Relaxed structures: In3Al2P5

One point defect at a time was put into In3Al2P5: Al vacancy (site 1 of 2); P vacancy (site 3 of 5). The perfect cell has 30 atoms. Its lattice was held, and the atoms relaxed.

In3Al2P5 (Cm), relaxed in PBE (VASP):
{"group": "Cm", "cell": {"a": 7.069, "b": 4.081, "c": 16.871, "beta": 98.03}, "sites": [["Al", "2a", 0.1978, 0, 0.5931], ["Al", "2a", 0.3024, 0.5, 0.4073], ["In", "2a", 0.0001, 0, 0.0003], ["In", "2a", 0.0969, 0.5, 0.7909], ["In", "2a", 0.4033, 0, 0.2101], ["P", "2a", 0.0513, 0, 0.1539], ["P", "2a", 0.1481, 0.5, 0.9443], ["P", "2a", 0.2449, 0, 0.735], ["P", "2a", 0.3503, 0.5, 0.5503], ["P", "2a", 0.4549, 0, 0.3648]]}

A neutral Al vacancy (site 1 of 2) in In3Al2P5 (Cm), 30-atom cell, spin-polarized, relaxed in PBE (VASP):
29
Lattice="6.1221 -3.5346 0 -6.1221 -3.5346 0 2.0407 -1.1782 -16.7056" pbc="T T T"
In -4.079 -4.712 -16.682
In -0.001 -4.712 -16.693
In 4.082 -4.715 -16.682
P -4.077 -4.708 -14.116
P -0.01 -4.707 -14.126
P 4.079 -4.719 -14.116
In -2.042 -5.886 -13.13
In 2.039 -5.89 -13.131
In -0.005 -2.358 -13.13
P 1.91 -5.815 -10.599
P 4.082 -2.508 -10.596
P 0.132 -2.281 -10.596
Al 0.003 -7.066 -9.879
Al 2.04 -3.538 -9.879
P -2.038 -3.536 -7.565
P 2.043 -3.536 -7.491
P 6.124 -3.536 -7.491
Al -4.056 -4.7 -6.86
Al -0.021 -4.701 -6.859
Al 4.083 -4.741 -6.86
P -4.07 -4.705 -4.456
P -0.012 -4.706 -4.457
P 4.081 -4.726 -4.456
In 2.036 -5.888 -3.518
In 0.004 -2.354 -3.516
In 4.081 -2.361 -3.516
P 2.037 -5.889 -0.942
P 0.005 -2.354 -0.937
P 4.082 -2.362 -0.937

A neutral P vacancy (site 3 of 5) in In3Al2P5 (Cm), 30-atom cell, spin-polarized, relaxed in PBE (VASP):
29
Lattice="6.1221 -3.5346 0 -6.1221 -3.5346 0 2.0407 -1.1782 -16.7056" pbc="T T T"
In 4.081 -4.709 -16.688
In 2.037 -1.18 -16.688
P 0.017 -4.723 -14.116
P 4.081 -4.691 -14.103
P 2.022 -1.189 -14.103
In -2.038 -5.857 -13.139
In 2.066 -5.906 -13.135
In -0.028 -2.376 -13.139
P -2.031 -5.853 -10.532
P 2.089 -5.919 -10.523
P -0.028 -2.384 -10.532
Al 2.05 -3.538 -9.907
Al 6.13 -3.541 -9.907
Al -2.025 -3.543 -9.534
P 2.039 -3.53 -7.534
P 6.117 -3.535 -7.534
Al 0.007 -4.717 -6.916
Al 4.075 -4.679 -6.894
Al 2.009 -1.19 -6.894
P -4.055 -4.69 -4.518
P -0.034 -4.693 -4.532
P 4.075 -4.747 -4.518
In 2.017 -5.877 -3.539
In 4.081 -2.373 -3.549
In 0.014 -2.348 -3.549
P 0.007 -2.351 -0.961
P 4.081 -2.365 -0.961
P 2.035 -5.887 -0.949
In -2.036 -3.537 -0.004
